CaMg6Zn6 (P6/mmm)

The starting structure is a calculated one from the Alexandria database (agm003213627).

How was it computed?
Our DFT code relaxed the cell in r2SCAN, with our DFT code's soft PAW datasets, plane waves to 500 eV, Gaussian smearing of 0.1 eV. A copy was also relaxed with PBEsol (our DFT code) and the machine-learned potential PET-OMAD-S.

Computing times, on virtual CPUs of a shared AMD EPYC server
Method | k-points | One run
r2SCAN (our DFT code) | 7×7×4 | 60 s on 1 CPU
r2SCAN (VASP) | 7×7×4 | not given
PBEsol (our DFT code) | 7×7×4 | 32 s on 1 CPU
r2SCAN+D3(BJ)-ATM (our DFT code) | 7×7×4 | 43 s on 1 CPU
TM (VASP) | 7×7×4 | not given
HSE06 (our DFT code) | 7×7×4 | 42 s on 8 CPUs
PET-OMAD-S | n/a | under 1 s on 1 CPU
One run is the wall time to compute the 13-atom cell from scratch, at fixed geometry with those k-points, plus any analysis of its bands, orbitals and charges, which differs between methods.

The density of states is a broadened average over interpolated bands, and can be 20% or more from the value at the Fermi level itself.

Where are the atoms?
Hexagonal, P6/mmm (No. 191), with a = 5.406 Å, c = 9.561 Å
Mg 2c (1/3, 2/3, 0), 2d (1/3, 2/3, 1/2), 2e (0, 0, 0.346)
Ca 1a (0, 0, 0)
Zn 6i (0, 1/2, 0.241)

What is known of its stability?
At 0 K, PBEsol finds no imaginary vibration at the zone centre.

What does the calculation predict?
Formation energy (eV/atom): r2SCAN gives −0.135, PBEsol gives −0.127, PET-OMAD-S gives −0.129
Volume per atom (Å³): r2SCAN gives 18.62, PBEsol gives 18.40, PET-OMAD-S gives 18.42
Bulk modulus (GPa): PBEsol gives 54, PET-OMAD-S gives 51
Density of states within 0.4 eV of E_F (states/eV per atom): r2SCAN gives 0.28, PBEsol gives 0.31
Shear modulus (GPa): PBEsol gives 35, PET-OMAD-S gives 28
Debye temperature from elasticity (K): PBEsol gives 371, PET-OMAD-S gives 333
Highest phonon at Γ (cm⁻¹): PBEsol gives 272, PET-OMAD-S gives 270

It has no band gap in r2SCAN. It has none in HSE06 either.